PbCd2HgSe4 (Ama2)

PbCd2HgSe4 was built from PbCd3Se4 (I-42m; itself made from CdSe by substitution) by replacing 33.3% of the Cd by Hg in an ordered pattern, then rearranging the Hg and Cd atoms into a pattern of space group Ama2.

VASP relaxed the cell in HSE06, with PBE PAW potentials (Se, Cd, Hg, Pb_d), a 450 eV cutoff, Gaussian smearing of 0.02 eV, 25% exact exchange screened at 0.2 1/Å, and energies, forces and stresses corrected to twice the k-points along each axis by r2SCAN's change. A copy was also relaxed with r2SCAN (VASP) and the machine-learned potential PET-OMat-S.

Computing times, on virtual CPUs of a shared Intel Xeon server
Method | k-points | One run
HSE06 (VASP) | 2×2×2 | not given
r2SCAN (VASP) | 3×3×3 | not given
GLLB-SC (GPAW) | 3×3×3 | 4 min on 2 CPUs
TASK (GPAW) | 3×3×3 | 4.1 min on 4 CPUs
G0W0@PBEsol (VASP) | 2×2×2 | not given
PET-OMat-S | n/a | under 1 s on 1 CPU
One run is the wall time to compute the 16-atom cell from scratch, at fixed geometry with those k-points, plus any analysis of its bands, orbitals and charges, which differs between methods. Semilocal runs correct the energies, forces and stresses of HSE06 (VASP) for a coarse k-mesh, and a single run's time leaves them out.

Spin-orbit coupling is left out of the properties listed below, though the crystal holds Hg and Pb. The HSE06 k-mesh is coarse, which can put its gap about 0.05 eV off.

The crystal is orthorhombic, Ama2 (No. 40), with a = 8.988 Å, b = 8.978 Å, c = 12.568 Å. Its sites are Se 8c (0.019, 0.249, 0.6170), 4b (3/4, 0.020, 0.3843), 4b (1/4, 0.017, 0.8821); Cd 4b (3/4, 0.250, 0.2501), 4a (0, 0, 0.4997); Hg 4a (0, 0, 0.0001); Pb 4b (1/4, 0.248, 0.2497). Cd has 4 Se at 2.66 to 2.68 Å; Hg has 4 Se at 2.70 Å; Pb has 4 Se at 2.93 to 2.94 Å.

Property | HSE06 | r2SCAN | PET-OMat-S
Band gap (eV) | 1.24 | 0.81 | n/a
Formation energy (eV/atom) | −0.529 | −0.522 | −0.439
Volume per atom (Å³) | 31.69 | 31.62 | 32.65
Bulk modulus (GPa) | n/a | n/a | 39
Harmonic-mean electron mass (m_e) | n/a | 0.346 | n/a
Harmonic-mean hole mass (m_e) | n/a | 0.81 | n/a

In HSE06 the gap is indirect; the valence edge is mainly Se p; the conduction edge is mainly Hg s and Se p.

At 0 K, PET-OMat-S finds no imaginary vibration in a supercell of 64 atoms.